Relaxed structures from a DFT study of interstitial Si in GaAs (F-43m)

They can include metastable forms and reference structures, such as a clean host or a free molecule. Learned potentials proposed many of the starting structures, and made any amorphous part.

A periodic cell (As27Ga27Si), relaxed in r2SCAN:
55
Lattice="-8.502 0 8.502 0 8.502 8.502 -8.502 8.502 0" pbc="T T T"
Ga -0.116 2.892 2.824
Ga -5.701 8.509 2.812
As -4.308 4.277 4.177
As -7.129 7.1 4.218
As -9.959 9.938 4.216
Ga -2.848 2.892 5.56
Ga -5.698 5.697 5.612
Ga -0.102 5.652 5.572
Ga -8.538 8.514 5.635
Ga -2.903 8.49 5.626
Ga -5.714 11.337 5.631
Ga -7.902 2.17 6.266
As -9.952 7.1 7.045
As -12.75 9.93 7.036
As -9.964 12.757 7.04
As -7.097 4.33 7.076
As -4.288 7.07 7.063
As -7.123 9.924 7.051
Si -14.946 9.233 7.731
Ga -8.56 5.696 8.475
Ga -2.866 5.67 8.477
Ga -11.36 8.508 8.472
Ga -5.712 8.497 8.459
Ga -8.542 11.338 8.461
Ga -2.914 11.341 8.477
Ga -5.701 14.15 8.472
Ga -5.609 3.107 8.565
Ga -0.284 8.393 8.585
As -9.997 4.279 9.866
As -12.82 7.118 9.855
As -7.106 7.069 9.884
As -15.642 9.93 9.927
As -9.951 9.934 9.886
As -4.289 9.898 9.882
As -7.13 12.748 9.88
As -12.647 12.784 10.026
As -9.984 15.45 10.036
Ga -11.42 5.702 11.256
Ga -5.695 5.669 11.308
Ga -8.543 8.487 11.269
Ga -2.866 8.497 11.306
Ga -5.694 11.338 11.258
Ga -8.534 14.033 11.443
Ga -11.219 11.361 11.455
As -7.042 9.845 12.634
As -9.992 7.105 12.682
As -12.789 9.937 12.721
As -15.635 12.758 12.711
As -12.634 15.447 12.691
As -9.69 12.529 12.985
Ga -5.581 8.386 13.895
Ga -11.228 14.031 14.142
As -12.796 12.748 15.543
As -15.634 15.532 15.543
As -10.041 9.855 15.624

A periodic cell (As64Ga64Si, charge +2), relaxed in r2SCAN:
129
Lattice="-11.336 0 11.336 0 11.336 11.336 -11.336 11.336 0" pbc="T T T"
Ga -2.836 0 2.837
Ga -8.505 5.673 2.831
Ga -5.669 8.507 2.844
Ga -2.914 5.753 2.913
Ga -8.428 11.268 2.908
Ga -11.335 14.172 2.968
As -7.088 7.087 4.248
As -4.264 4.239 4.263
As -9.933 9.912 4.263
As -12.776 12.736 4.288
Ga -5.669 0.001 5.668
Ga -5.668 5.683 5.668
Ga -14.173 8.508 5.667
Ga -8.492 8.507 5.667
Ga -2.845 8.507 5.668
Ga -11.33 11.335 5.694
Ga -5.669 11.332 5.667
Ga -14.174 14.182 5.696
Ga -8.495 14.168 5.693
Ga -11.343 17.014 5.694
As -7.073 4.239 7.072
As -9.936 7.102 7.07
As -4.249 7.087 7.087
As -12.762 9.922 7.085
As -7.086 9.926 7.086
As -15.587 12.747 7.083
As -9.921 12.76 7.095
As -12.75 15.591 7.097
Ga -8.423 5.753 8.421
Ga -2.911 11.266 8.425
Ga -8.499 -0.001 8.499
Ga -2.832 5.673 8.504
Ga -17.005 8.508 8.498
Ga -11.328 8.532 8.496
Ga -5.668 8.507 8.491
Ga -14.165 11.344 8.507
Ga -8.502 11.342 8.501
Ga -16.976 14.182 8.497
Ga -11.336 14.174 8.512
Ga -5.694 14.168 8.495
Ga -8.506 17.003 8.506
Ga -11.343 19.817 8.495
As -9.891 4.282 9.89
As -12.777 7.127 9.895
As -7.071 7.101 9.935
As -15.587 9.922 9.909
As -9.921 9.936 9.92
As -4.263 9.912 9.933
As -18.383 12.735 9.895
As -12.753 12.758 9.919
As -7.096 12.76 9.92
As -15.575 15.59 9.922
As -9.919 15.591 9.918
As -12.75 18.416 9.922
Si -11.339 2.857 11.331
Ga -11.336 5.814 11.335
Ga -14.175 8.532 11.344
Ga -8.498 8.532 11.327
Ga -16.978 11.334 11.342
Ga -5.695 11.335 11.329
Ga -11.336 11.351 11.335
Ga -19.703 14.172 11.337
Ga -14.159 14.174 11.336
Ga -8.514 14.174 11.335
Ga -2.971 14.172 11.335
Ga -16.978 17.014 11.33
Ga -11.336 16.998 11.336
Ga -5.695 17.014 11.342
Ga -14.176 19.818 11.329
Ga -8.495 19.818 11.342
Ga -11.335 22.547 11.337
As -15.601 7.102 12.736
As -18.409 9.912 12.739
As -7.098 15.59 12.75
As -9.922 18.417 12.749
As -12.781 4.282 12.78
As -9.896 7.127 12.776
As -12.752 9.936 12.751
As -7.086 9.922 12.76
As -21.229 12.733 12.778
As -4.289 12.735 12.776
As -15.577 12.76 12.75
As -9.919 12.757 12.752
As -18.385 15.612 12.775
As -12.753 15.591 12.752
As -15.587 18.426 12.762
As -12.773 21.223 12.773
Ga -8.497 5.676 14.175
Ga -11.345 8.532 14.174
Ga -5.668 8.508 14.172
Ga -14.171 11.342 14.169
Ga -8.508 11.344 14.164
Ga -16.979 14.168 14.177
Ga -11.337 14.174 14.158
Ga -5.696 14.182 14.174
Ga -14.166 17.004 14.166
Ga -11.33 19.818 14.177
As -12.737 7.102 15.6
As -15.586 9.926 15.585
As -9.911 9.922 15.586
As -7.085 12.748 15.587
As -18.409 12.772 15.598
As -12.751 12.759 15.575
As -21.233 15.613 15.623
As -15.588 15.602 15.588
As -9.922 15.59 15.574
As -18.422 18.426 15.585
As -12.763 18.426 15.587
As -15.586 21.261 15.585
Ga -8.5 8.508 17.003
Ga -11.344 11.335 16.977
Ga -14.177 14.167 16.977
Ga -8.498 14.182 16.976
Ga -17.004 17.013 17.003
Ga -11.33 17.013 16.977
As -12.739 9.912 18.408
As -9.895 12.733 18.382
As -15.6 12.773 18.408
As -18.42 15.602 18.419
As -12.776 15.612 18.384
As -21.245 18.426 18.42
As -15.586 18.426 18.421
As -18.423 21.261 18.422
Ga -11.337 14.171 19.7
Ga -14.175 17.011 19.833
As -12.779 12.732 21.228
As -15.624 15.613 21.233
As -18.421 18.426 21.245
As -21.235 21.222 21.234

A periodic cell (As64Ga64Si), relaxed in r2SCAN:
129
Lattice="-11.336 0 11.336 0 11.336 11.336 -11.336 11.336 0" pbc="T T T"
Ga -2.827 2.826 -0.001
Ga -2.817 5.652 2.833
Ga -14.159 11.332 2.825
Ga -5.596 8.426 2.897
Ga -8.588 11.307 3.005
As -4.246 4.245 4.248
As -12.732 12.762 4.231
As -7.09 7.058 4.259
As -9.986 9.833 4.304
Ga -14.15 14.164 5.649
Ga -5.662 5.662 5.664
Ga -8.501 8.468 5.686
Ga -11.355 11.336 5.673
Ga -5.663 11.327 5.683
Ga -8.493 14.185 5.692
As -7.091 4.254 7.061
As -9.937 7.065 7.077
As -4.247 7.08 7.08
As -12.758 9.904 7.071
As -7.094 9.911 7.08
As -15.566 12.747 7.062
As -9.922 12.75 7.077
As -12.749 15.586 7.079
Ga -5.589 2.913 8.437
Ga -8.495 5.681 8.478
Ga -11.337 8.497 8.495
Ga -5.674 8.495 8.49
Ga -14.151 11.33 8.481
Ga -8.507 11.334 8.496
Ga -2.85 11.322 8.483
Ga -11.335 14.166 8.496
Ga -5.662 14.161 8.506
Ga -14.149 17.018 8.499
Ga -8.501 17.003 8.501
As -18.356 12.747 9.744
As -9.991 4.3 9.841
As -15.526 9.835 9.847
As -12.754 7.068 9.899
As -7.095 7.09 9.911
As -9.922 9.915 9.912
As -4.264 9.908 9.908
As -12.751 12.746 9.911
As -7.088 12.745 9.915
As -15.56 15.611 9.928
As -9.918 15.579 9.912
As -12.738 18.43 9.915
Ga -11.36 5.679 11.341
Ga -5.656 5.703 11.325
Ga -14.145 8.47 11.332
Ga -8.508 8.504 11.336
Ga -2.852 8.483 11.323
Ga -16.868 11.247 11.275
Ga -11.338 11.329 11.331
Ga -5.665 11.334 11.331
Ga -0.06 11.334 11.349
Ga -14.161 14.16 11.334
Ga -8.502 14.164 11.331
Ga -11.34 16.994 11.328
Ga -5.664 16.992 11.332
Ga -8.497 19.816 11.34
Ga -8.594 3.089 11.367
As -19.283 12.131 12.012
As -15.562 7.055 12.747
As -9.924 7.084 12.749
As -12.755 9.912 12.746
As -7.085 9.921 12.747
As -15.58 12.73 12.731
As -9.919 12.745 12.745
As -12.753 15.578 12.745
As -7.086 15.582 12.749
As -9.93 18.405 12.747
As -12.791 21.218 12.736
As -12.744 4.242 12.758
As -18.363 9.785 12.8
Si -21.43 12.705 12.763
As -4.248 12.748 12.752
As -18.414 15.683 12.766
As -15.585 18.42 12.752
Ga -17.085 14.104 14.106
Ga -11.381 19.8 14.147
Ga -8.498 5.719 14.202
Ga -11.338 8.5 14.166
Ga -5.663 8.51 14.163
Ga -14.166 11.33 14.165
Ga -8.505 11.332 14.166
Ga -22.619 14.213 14.191
Ga -11.342 14.156 14.16
Ga -5.664 14.168 14.164
Ga -14.2 16.965 14.164
Ga -8.511 16.992 14.162
As -15.635 15.532 15.542
As -12.747 7.08 15.586
As -15.566 9.917 15.605
As -9.92 9.913 15.58
As -18.433 12.735 15.635
As -12.756 12.742 15.581
As -7.083 12.75 15.578
As -21.233 15.622 15.618
As -9.926 15.574 15.576
As -18.406 18.444 15.601
As -12.78 18.385 15.576
As -15.581 21.262 15.581
Ga -14.15 8.498 17.015
Ga -8.506 8.498 17.004
Ga -11.345 11.324 16.994
Ga -5.669 11.333 16.995
Ga -14.195 14.159 16.976
Ga -8.509 14.159 16.99
Ga -22.663 17.021 17.021
Ga -17.005 16.972 16.979
Ga -11.351 16.982 16.99
Ga -14.178 19.824 16.987
As -12.74 9.909 18.43
As -15.59 12.746 18.416
As -9.93 12.742 18.399
As -18.412 15.587 18.437
As -12.772 15.565 18.398
As -21.254 18.432 18.435
As -15.586 18.39 18.391
As -18.415 21.237 18.4
Ga -8.513 11.31 19.793
Ga -11.378 14.125 19.811
Ga -14.176 16.984 19.823
Ga -17.015 19.794 19.802
Ga -22.637 19.864 19.867
As -12.791 12.728 21.233
As -15.58 15.578 21.257
As -18.418 18.405 21.253
As -21.243 21.279 21.288

A periodic cell (As64Ga64Si, charge -2), relaxed in r2SCAN:
129
Lattice="-11.336 0 11.336 0 11.336 11.336 -11.336 11.336 0" pbc="T T T"
Ga -8.506 8.508 0.027
Ga -11.411 11.282 0.13
Ga -5.648 2.824 2.824
Ga -5.659 8.429 2.838
Ga -8.593 11.204 2.98
As -4.22 4.245 4.23
As -12.709 12.756 4.208
As -7.081 7.047 4.257
As -9.938 9.739 4.38
Ga -5.643 5.667 5.633
Ga -11.345 11.299 5.647
Ga -14.096 14.142 5.592
Ga -8.489 2.829 5.67
Ga -8.504 8.389 5.737
Ga -5.682 11.329 5.65
As -7.055 4.279 7.038
As -15.46 12.715 6.963
As -12.729 15.584 7.049
As -9.937 7.024 7.113
As -4.231 7.083 7.065
As -12.772 9.91 7.095
As -7.087 9.892 7.072
As -9.924 12.736 7.062
Ga -5.423 2.927 8.248
Ga -8.471 0.079 8.548
Ga -8.489 5.667 8.487
Ga -16.998 8.529 8.528
Ga -11.347 8.487 8.492
Ga -5.651 8.503 8.484
Ga -14.212 11.291 8.532
Ga -8.502 11.323 8.481
Ga -11.335 14.157 8.483
Ga -5.661 14.158 8.498
Ga -14.119 17.019 8.473
As -18.156 12.914 9.554
As -9.942 4.316 9.871
As -12.783 7.105 9.917
As -7.072 7.09 9.899
As -9.926 9.915 9.906
As -4.233 9.895 9.915
As -12.768 12.745 9.902
As -7.081 12.733 9.912
As -15.542 15.625 9.875
As -9.922 15.576 9.911
As -12.728 18.417 9.9
As -15.702 9.999 9.998
Ga -8.194 3.097 10.976
Ga -14.144 2.825 11.336
Ga -11.347 5.703 11.326
Ga -5.639 5.692 11.316
Ga -14.233 8.535 11.3
Ga -8.494 8.506 11.319
Ga -11.352 11.333 11.326
Ga -5.647 11.323 11.328
Ga -14.198 14.158 11.317
Ga -8.501 14.158 11.326
Ga -11.35 16.985 11.338
Ga -5.672 17.002 11.329
Ga -14.202 19.753 11.333
Ga -17.302 11.514 11.414
As -19.946 12.336 11.755
As -12.738 4.273 12.743
As -15.571 7.063 12.745
As -9.925 7.113 12.744
As -12.78 9.919 12.736
As -7.075 9.914 12.748
As -9.923 12.743 12.747
As -15.637 12.762 12.735
As -12.774 15.562 12.749
As -7.082 15.572 12.747
As -18.392 15.674 12.719
As -4.228 12.736 12.751
As -15.59 18.384 12.758
As -9.93 18.393 12.752
As -12.834 21.11 12.756
As -18.426 9.833 12.852
Si -21.683 12.359 13.251
Ga -14.149 5.673 14.148
Ga -14.216 11.335 14.145
Ga -17.069 14.156 14.134
Ga -11.284 2.914 14.16
Ga -8.492 5.706 14.152
Ga -11.348 8.524 14.163
Ga -8.499 11.331 14.168
Ga -11.353 14.152 14.17
Ga -14.196 16.959 14.187
Ga -8.509 16.984 14.168
Ga -16.987 19.829 14.166
Ga -11.362 19.778 14.195
Ga -14.134 22.64 14.162
As -12.746 7.094 15.583
As -15.597 9.897 15.58
As -9.919 9.923 15.592
As -18.451 12.722 15.574
As -12.78 12.735 15.579
As -7.074 12.747 15.582
As -21.227 15.637 15.597
As -15.635 15.553 15.588
As -9.927 15.564 15.587
As -18.414 18.433 15.589
As -12.78 18.367 15.607
As -15.578 21.247 15.584
Ga -14.154 8.52 17.002
Ga -11.347 11.339 17.012
Ga -19.835 14.161 16.988
Ga -14.196 14.154 17.004
Ga -22.643 17.032 17.005
Ga -17.009 17.001 17.011
Ga -11.357 16.961 17.019
Ga -19.823 19.845 17.016
Ga -14.179 19.817 17.014
Ga -17.003 22.651 17.003
As -12.732 9.903 18.437
As -15.591 12.72 18.426
As -9.92 12.757 18.418
As -18.423 15.574 18.424
As -12.774 15.553 18.438
As -21.245 18.432 18.431
As -15.605 18.42 18.437
As -18.433 21.264 18.438
Ga -19.83 17.005 19.84
Ga -14.181 16.998 19.838
Ga -14.143 11.332 19.85
Ga -11.333 14.145 19.855
Ga -22.611 19.861 19.88
As -12.728 12.725 21.285
As -15.585 15.571 21.262
As -18.43 18.427 21.262
As -21.249 21.307 21.296

A periodic cell (As64Ga64Si, charge -1, atomic moments summing to 0.5 μB), relaxed in r2SCAN:
129
Lattice="-11.336 0 11.336 0 11.336 11.336 -11.336 11.336 0" pbc="T T T"
Si -10.569 12.297 2.05
Ga -5.653 2.829 2.823
Ga -14.147 11.331 2.839
Ga -8.558 11.246 2.921
As -4.238 4.252 4.234
As -7.074 7.077 4.237
As -9.926 9.798 4.335
As -12.771 12.789 4.266
Ga -5.651 5.678 5.637
Ga -11.344 11.332 5.639
Ga -8.49 2.834 5.666
Ga -2.821 2.829 5.651
Ga -8.498 8.429 5.707
As -15.516 12.719 7.013
As -7.058 4.271 7.051
As -9.924 7.048 7.095
As -4.239 7.09 7.07
As -12.745 9.908 7.071
As -7.086 9.908 7.07
As -9.917 12.746 7.063
As -12.74 15.586 7.068
Ga -5.513 2.874 8.343
Ga -11.315 2.809 8.526
Ga -8.486 5.678 8.482
Ga -2.805 5.677 8.482
Ga -11.33 8.495 8.491
Ga -5.655 8.514 8.485
Ga -14.157 11.317 8.496
Ga -8.496 11.334 8.483
Ga -19.807 11.372 8.532
Ga -11.325 14.168 8.485
As -18.216 12.845 9.716
As -9.919 4.31 9.881
As -12.754 7.092 9.909
As -7.07 7.094 9.901
As -15.59 9.918 9.917
As -9.914 9.92 9.904
As -4.241 9.908 9.916
As -7.077 12.743 9.909
As -12.747 12.753 9.905
As -15.556 15.604 9.89
As -9.91 15.58 9.911
As -12.742 18.41 9.906
Ga -8.249 3.067 11.097
Ga -14.156 2.838 11.339
Ga -11.33 5.696 11.332
Ga -5.648 5.679 11.316
Ga -19.837 8.521 11.335
Ga -14.171 8.504 11.327
Ga -8.49 8.51 11.321
Ga -11.331 11.337 11.325
Ga -5.653 11.333 11.33
Ga -17.03 11.368 11.302
Ga -14.169 14.17 11.321
Ga -8.493 14.162 11.326
Ga -11.331 16.996 11.33
Ga -14.223 19.755 11.325
Ga -11.446 22.57 11.403
As -20.27 12.302 11.781
As -12.767 4.301 12.739
As -15.584 7.083 12.743
As -9.912 7.109 12.747
As -12.752 9.926 12.744
As -7.074 9.919 12.747
As -9.912 12.749 12.745
As -4.232 12.747 12.747
As -15.591 12.754 12.737
As -12.75 15.577 12.748
As -7.078 15.579 12.744
As -9.912 18.412 12.743
As -18.406 9.915 12.772
As -18.376 15.653 12.759
As -15.602 18.38 12.76
As -12.858 21.12 12.758
Ga -16.997 8.491 14.148
Ga -11.367 2.958 14.2
Ga -14.171 5.691 14.159
Ga -8.498 5.699 14.167
Ga -11.334 8.519 14.169
Ga -14.176 11.339 14.162
Ga -8.493 11.337 14.165
Ga -17.022 14.15 14.153
Ga -11.333 14.162 14.166
Ga -14.179 16.972 14.178
Ga -8.498 16.997 14.163
Ga -16.995 19.833 14.165
Ga -11.35 19.798 14.178
As -12.748 7.1 15.583
As -15.589 9.917 15.575
As -9.909 9.926 15.588
As -18.45 12.743 15.57
As -12.75 12.747 15.583
As -7.075 12.753 15.581
As -21.241 15.636 15.601
As -15.598 15.555 15.59
As -9.914 15.578 15.583
As -18.411 18.43 15.59
As -12.762 18.382 15.598
As -15.576 21.244 15.581
Ga -11.326 5.691 17.007
Ga -14.164 8.521 16.997
Ga -17.015 11.335 16.984
Ga -11.329 11.339 17.009
Ga -19.841 14.175 16.99
Ga -14.172 14.151 17.011
Ga -17.002 16.993 16.999
Ga -11.344 16.971 17.014
Ga -19.83 19.841 17.009
Ga -14.171 19.82 17.004
Ga -17.001 22.655 16.993
As -12.74 9.916 18.422
As -15.588 12.73 18.422
As -9.903 12.752 18.423
As -18.417 15.579 18.417
As -12.75 15.553 18.438
As -21.248 18.422 18.42
As -15.588 18.405 18.423
As -18.422 21.258 18.428
Ga -14.151 11.333 19.847
Ga -16.997 14.162 19.83
Ga -19.83 17.002 19.832
Ga -14.164 16.992 19.837
Ga -22.651 19.831 19.836
Ga -17.003 19.832 19.835
As -21.278 21.257 21.249
As -12.74 12.739 21.283
As -15.584 15.578 21.251
As -18.424 18.42 21.257
Ga -17 17.001 22.663

A periodic cell (As64Ga64Si, charge +1, atomic moments summing to 0.5 μB), relaxed in r2SCAN:
129
Lattice="-11.336 0 11.336 0 11.336 11.336 -11.336 11.336 0" pbc="T T T"
Ga -2.818 2.824 0.007
Ga -8.526 8.501 0.044
Ga -11.328 11.329 0.008
Ga -5.635 5.602 0.069
Ga -2.817 5.66 2.848
Ga -11.291 8.5 2.81
Ga -8.492 11.335 2.844
Ga -5.658 2.777 2.89
Ga -8.476 5.642 2.859
Ga -5.656 8.493 2.856
As -12.754 12.756 4.242
As -4.245 4.249 4.254
As -7.07 7.073 4.265
As -9.901 9.904 4.259
Ga -11.313 11.36 5.638
Ga -8.446 2.777 5.676
Ga -2.809 2.863 5.661
Ga -11.268 5.602 5.699
Ga -5.651 5.659 5.684
Ga -8.48 8.494 5.68
Ga -2.824 8.49 5.683
Ga -5.655 11.325 5.68
Ga -8.492 14.163 5.67
Ga -11.329 16.993 5.674
Ga -16.857 11.185 5.815
As -7.082 4.249 7.09
As -9.898 7.075 7.093
As -4.238 7.075 7.097
As -12.725 9.902 7.109
As -7.068 9.908 7.096
As -9.903 12.744 7.096
As -15.547 12.815 7.124
As -12.736 15.585 7.101
Si -15.213 9.502 7.462
Ga -11.33 2.825 8.518
Ga -5.675 2.862 8.526
Ga -14.131 5.64 8.541
Ga -8.488 5.66 8.519
Ga -11.307 8.468 8.534
Ga -5.653 8.49 8.512
Ga -8.482 11.326 8.507
Ga -2.824 11.322 8.512
Ga -11.295 14.189 8.502
Ga -5.657 14.152 8.508
Ga -14.159 16.999 8.512
Ga -8.527 16.96 8.502
Ga -11.338 19.825 8.512
Ga -14.055 11.548 8.615
As -9.911 4.245 9.926
As -12.733 7.069 9.938
As -7.07 7.077 9.928
As -15.562 9.901 9.947
As -9.901 9.913 9.925
As -4.239 9.907 9.926
As -7.072 12.741 9.926
As -18.43 12.757 9.917
As -15.571 15.586 9.935
As -9.901 15.564 9.95
As -12.74 18.404 9.931
As -12.632 12.828 10.042
Ga -8.493 8.487 11.34
Ga -5.654 11.322 11.338
Ga -19.836 14.168 11.349
Ga -16.997 16.993 11.343
Ga -11.327 16.991 11.344
Ga -14.159 19.825 11.334
Ga -11.317 5.652 11.355
Ga -14.137 8.467 11.365
Ga -11.27 11.306 11.402
Ga -17.034 11.36 11.358
Ga -8.477 14.145 11.359
Ga -14.171 14.19 11.377
As -7.086 9.916 12.746
As -4.247 12.751 12.748
As -15.569 18.402 12.748
As -12.734 21.235 12.749
As -12.745 4.244 12.76
As -15.578 7.075 12.773
As -9.91 7.079 12.761
As -18.413 9.904 12.77
As -12.746 9.913 12.77
As -21.247 12.743 12.761
As -15.576 12.744 12.768
As -9.868 12.737 12.803
As -7.068 15.534 12.803
As -18.412 15.58 12.761
As -12.721 15.564 12.771
As -9.9 18.386 12.771
Ga -5.678 8.478 14.126
Ga -2.809 11.344 14.129
Ga -14.17 16.96 14.144
Ga -11.332 8.487 14.178
Ga -14.165 11.326 14.189
Ga -8.449 11.327 14.223
Ga -11.312 14.144 14.194
Ga -22.66 14.168 14.172
Ga -17.002 14.164 14.18
Ga -19.835 16.993 14.173
As -12.629 18.296 15.507
As -15.554 21.219 15.507
As -12.744 7.077 15.601
As -15.575 9.907 15.603
As -9.926 9.916 15.585
As -18.407 12.743 15.601
As -12.746 12.741 15.599
As -9.868 15.534 15.603
As -21.247 15.58 15.595
As -15.574 15.576 15.597
As -18.428 18.43 15.579
As -6.993 12.657 15.678
Ga -14.047 19.739 16.769
Ga -8.547 8.478 16.993
Ga -11.334 11.322 17.018
Ga -14.164 14.152 17.015
Ga -17.034 16.99 16.975
As -12.746 9.907 18.432
As -15.575 12.739 18.432
As -9.924 12.753 18.424
As -18.41 15.576 18.434
As -12.744 15.57 18.428
As -21.26 18.401 18.438
As -15.56 18.396 18.446
As -18.503 21.219 18.453
Ga -8.544 11.345 19.863
Ga -17.241 19.739 19.959
As -12.745 12.739 21.262
As -15.579 15.57 21.263
As -21.26 21.235 21.273
As -18.5 18.297 21.379

A periodic cell (As27Ga27Si, charge +2), relaxed in r2SCAN:
55
Lattice="-8.502 0 8.502 0 8.502 8.502 -8.502 8.502 0" pbc="T T T"
Si -1.276 1.393 1.392
Ga -5.639 2.854 2.858
Ga -8.426 5.649 2.859
Ga -2.815 5.672 2.861
Ga -5.611 8.475 2.863
As -4.214 4.252 4.26
As -7.033 7.079 4.261
As -9.872 9.916 4.278
Ga -8.423 2.858 5.647
Ga -11.252 5.681 5.668
Ga -5.618 5.671 5.666
Ga -14.11 8.539 5.653
Ga -8.43 8.481 5.688
Ga -11.315 11.362 5.689
As -7.029 4.259 7.074
As -9.875 7.092 7.098
As -4.211 7.08 7.082
As -12.696 9.913 7.093
As -7.036 9.932 7.089
As -9.86 12.75 7.085
Ga -5.6 2.866 8.465
Ga -14.109 5.663 8.538
Ga -8.427 5.679 8.479
Ga -11.281 8.511 8.513
Ga -5.636 8.481 8.483
Ga -8.455 11.337 8.507
Ga -11.314 14.15 8.469
As -9.865 4.262 9.919
As -12.698 7.089 9.917
As -7.045 7.091 9.924
As -15.526 9.91 9.901
As -9.87 9.928 9.92
As -4.229 9.912 9.927
As -12.704 12.753 9.924
As -7.035 12.752 9.914
As -9.865 15.556 9.915
Ga -5.614 5.687 11.3
Ga -8.463 8.511 11.327
Ga -11.284 11.339 11.33
Ga -11.37 16.931 11.413
Ga -16.862 11.442 11.456
As -9.868 7.088 12.742
As -7.044 9.914 12.743
As -12.704 9.934 12.751
As -15.475 12.819 12.802
As -9.878 12.752 12.754
As -12.743 15.548 12.796
Ga -8.49 5.669 14.159
Ga -11.315 8.473 14.154
Ga -14.116 11.31 14.177
As -12.734 12.805 15.544
As -15.458 15.517 15.51
As -9.857 9.91 15.564
Ga -11.39 11.411 16.924
Ga -16.848 16.869 16.874

A periodic cell (As27Ga27Si, charge +2), relaxed in r2SCAN:
55
Lattice="-8.502 0 8.502 0 8.502 8.502 -8.502 8.502 0" pbc="T T T"
As -4.302 4.333 4.193
As -7.04 7.081 4.177
As -9.943 9.929 4.19
Ga -2.986 2.876 5.535
Ga -8.477 8.411 5.544
Ga -5.695 5.691 5.675
As -7.113 4.266 7.046
As -9.939 7.064 7.054
As -4.275 7.109 7.059
As -12.825 9.924 7.053
As -7.104 9.949 7.053
Si -9.772 10.073 7.128
As -9.94 12.766 7.057
Ga -14.163 5.74 8.438
Ga -5.724 2.858 8.48
Ga -8.512 5.66 8.486
Ga -2.907 5.68 8.514
Ga -11.422 8.458 8.496
Ga -5.693 8.492 8.514
Ga -8.375 11.524 8.677
As -9.956 4.27 9.888
As -12.796 7.102 9.929
As -7.121 7.091 9.896
As -15.627 9.927 9.875
As -9.948 9.943 9.913
As -4.283 9.953 9.894
As -12.813 12.762 9.9
As -9.951 15.599 9.879
As -7.001 12.902 9.991
Ga -8.516 2.863 11.276
Ga -11.333 5.704 11.298
Ga -5.705 5.689 11.307
Ga -8.506 8.498 11.325
Ga -2.894 8.486 11.288
Ga -14.184 8.57 11.296
Ga -5.679 11.329 11.334
Ga -11.39 11.397 11.329
Ga -8.562 14.228 11.332
As -9.959 7.112 12.737
As -12.771 9.948 12.738
As -7.115 9.948 12.727
As -15.619 12.769 12.702
As -9.935 12.777 12.727
As -12.793 15.594 12.72
Ga -8.504 5.689 14.109
Ga -5.726 8.487 14.119
Ga -14.181 11.403 14.11
Ga -8.535 11.356 14.143
Ga -11.385 14.171 14.117
Ga -11.363 8.534 14.153
As -9.951 9.949 15.558
As -12.776 12.776 15.568
As -15.636 15.605 15.565
Ga -8.549 8.525 16.966
Ga -11.363 11.356 16.974

A periodic cell (As27Ga27Si), relaxed in r2SCAN:
55
Lattice="-8.502 0 8.502 0 8.502 8.502 -8.502 8.502 0" pbc="T T T"
Ga -2.77 0.091 2.782
Ga -5.646 2.852 2.805
Ga -8.488 5.709 2.808
As -4.231 4.257 4.238
As -7.062 7.107 4.236
As -9.908 9.93 4.214
As -7.744 12.053 4.881
Ga -5.622 0.022 5.625
Ga -8.476 2.856 5.644
Ga -5.643 5.684 5.647
Ga -11.268 5.777 5.597
Ga -8.491 8.525 5.648
Ga -11.305 11.343 5.647
Ga -5.577 11.102 5.737
Ga -8.602 14.221 5.827
As -7.056 4.267 7.065
As -9.87 7.11 7.093
As -4.227 7.08 7.086
As -12.716 9.92 7.06
As -7.057 9.814 7.19
As -9.98 12.76 7.172
Ga -5.621 2.847 8.447
Ga -8.483 0.063 8.526
Ga -14.186 5.726 8.504
Ga -8.461 5.683 8.503
Ga -11.304 8.521 8.495
Ga -8.478 11.339 8.512
Ga -11.338 14.198 8.541
Ga -5.643 8.406 8.576
As -9.932 4.269 9.861
As -12.726 7.103 9.911
As -9.851 9.882 9.932
As -15.521 9.965 9.894
As -4.244 9.95 9.869
As -12.667 12.704 9.871
As -7.071 12.783 9.91
As -9.899 15.64 9.904
As -7.007 6.973 10.008
Ga -8.504 2.824 11.229
Ga -11.32 5.665 11.323
Ga -14.154 8.51 11.316
Ga -8.431 8.458 11.346
Ga -11.26 11.328 11.32
Ga -13.955 14.065 11.334
As -9.885 7.062 12.749
As -12.678 9.878 12.714
As -7.057 9.939 12.734
As -9.885 12.783 12.73
As -12.647 15.726 12.678
Si -14.498 13.681 13.58
Ga -11.288 8.482 14.176
As -12.79 12.872 15.475
As -9.895 9.942 15.561
As -15.583 15.663 15.586
Ga -11.357 11.359 16.912

A periodic cell (As27Ga27Si, charge -1, atomic moments summing to 0.5 μB), relaxed in r2SCAN:
55
Lattice="-8.502 0 8.502 0 8.502 8.502 -8.502 8.502 0" pbc="T T T"
Ga -2.854 5.648 2.836
As -4.272 4.217 4.248
As -7.068 7.051 4.184
As -9.931 9.914 4.211
Ga -8.493 8.462 5.525
Ga -11.267 5.724 5.667
Ga -5.677 5.662 5.654
Ga -2.846 8.477 5.68
Ga -11.34 11.313 5.661
Ga -8.503 14.124 5.685
As -9.912 7.098 7.047
As -7.099 4.254 7.078
As -4.278 7.074 7.09
As -12.757 9.9 7.086
As -9.928 12.712 7.098
As -6.191 10.849 7.543
Si -7.827 9.228 7.573
Ga -5.673 2.836 8.488
Ga -8.523 5.688 8.492
Ga -5.708 8.442 8.545
Ga -11.321 8.481 8.499
Ga -0.018 8.474 8.489
Ga -2.863 11.337 8.481
Ga -5.677 14.108 8.47
Ga -11.348 14.153 8.5
Ga -8.62 11.259 8.588
As -9.939 4.252 9.901
As -12.761 7.041 9.883
As -15.598 9.906 9.893
As -4.245 9.882 9.934
As -12.769 12.745 9.93
As -7.131 12.723 9.921
As -9.928 15.565 9.924
As -7.101 7.019 10.003
As -10.031 9.91 10.032
Ga -8.521 2.828 11.301
Ga -14.173 8.467 11.273
Ga -2.849 8.488 11.329
Ga -5.694 11.307 11.322
Ga -8.507 14.132 11.332
Ga -8.536 8.481 11.359
Ga -11.394 11.322 11.382
Ga -14.195 14.137 11.355
As -12.745 9.852 12.707
As -15.605 12.73 12.73
As -9.94 12.755 12.75
As -12.749 15.565 12.743
As -9.929 7.043 12.776
As -7.104 9.901 12.768
Ga -13.954 11.471 13.954
Ga -8.524 11.338 14.164
Ga -14.168 16.98 14.159
As -12.635 12.859 15.53
As -9.934 9.906 15.585
As -15.59 15.56 15.582
